Trigonal Ta2Nb3Ni from first principles

Ta2Nb3Ni was derived from Ta2V3Ni (R-3m) by replacing V by Nb.

Method
r2SCAN: meta-GGA DFT (our DFT code), gave the structure
HSE06: hybrid DFT (our DFT code), relaxed for itself
PBEsol: plane-wave DFT (our DFT code), relaxed for itself
PET-OMat-S: machine-learned potential, relaxed for itself

Computing times, on virtual CPUs of a shared AMD EPYC server
Method | k-points | One run
r2SCAN (our DFT code) | 9×9×9 | 52 s on 1 CPU
PBEsol (our DFT code) | 9×9×9 | 37 s on 1 CPU
MS-PBEl (VASP) | 9×9×9 | not given
r2SCAN+rVV10 (our DFT code) | 9×9×9 | 36 s on 1 CPU
HSE06 (our DFT code) | 7×7×7 | 47 s on 4 CPUs
PET-OMat-S | n/a | under 1 s on 1 CPU
One run is the wall time to compute the 6-atom cell from scratch, at fixed geometry with those k-points, plus any analysis of its bands, orbitals and charges, which differs between methods.

The properties listed below are for a state with no moment on Ni. HSE06 tends to make a metal's bands too wide and its moments too large, so a GGA is often nearer to measurement. The density of states is a broadened average over interpolated bands, and can be 20% or more from the value at the Fermi level itself.

Properties
Formation energy (eV/atom): r2SCAN gives 0.082, HSE06 gives 0.081, PBEsol gives 0.078, PET-OMat-S gives 0.099
Volume per atom (Å³): r2SCAN gives 17.12, HSE06 gives 17.02, PBEsol gives 16.76, PET-OMat-S gives 17.50
Bulk modulus (GPa): r2SCAN gives 192, HSE06 gives 197, PBEsol gives 196, PET-OMat-S gives 181
Density of states at E_F (states/eV per atom): r2SCAN gives 1.09, HSE06 gives 0.89, PBEsol gives 1.12
Shear modulus (GPa): r2SCAN gives 62, HSE06 gives 62, PBEsol gives 64, PET-OMat-S gives 47
Debye temperature from elasticity (K): r2SCAN gives 305, HSE06 gives 304, PBEsol gives 307, PET-OMat-S gives 266

It has no band gap in r2SCAN, and the states at the Fermi level are mainly Ta d and Nb d. It has none in HSE06 either.

Stability
At 0 K, PBEsol finds no imaginary vibration at the zone centre. In r2SCAN it is unstable against its elements.

Structure
The crystal is trigonal (R-3m). Its primitive cell in extended XYZ format, in Å:
6
Lattice="2.633 1.5202 4.2774 -2.633 1.5202 4.2774 0 -3.0404 4.2774" pbc="T T T"
Nb 0 -1.52 2.139
Nb 1.317 0.76 2.139
Nb -1.317 0.76 2.139
Ni 0 0 0
Ta 0 0 4.753
Ta 0 0 8.079